Relaxed structures: CsPbCl2Br

In CsPbCl2Br, a fraction x of the Cl atoms was replaced by I. Every composition used one cell of 10 atoms with 4 of these sites, and the atoms and the lattice relaxed.

CsPbI2Br (P4/mmm), relaxed in PBEsol (Quantum ESPRESSO):
{"group": "P4/mmm", "cell": {"a": 6.258, "c": 5.847}, "sites": [["Br", "1b", 0, 0, 0.5], ["Cs", "1d", 0.5, 0.5, 0.5], ["I", "2f", 0, 0.5, 0], ["Pb", "1a", 0, 0, 0]]}
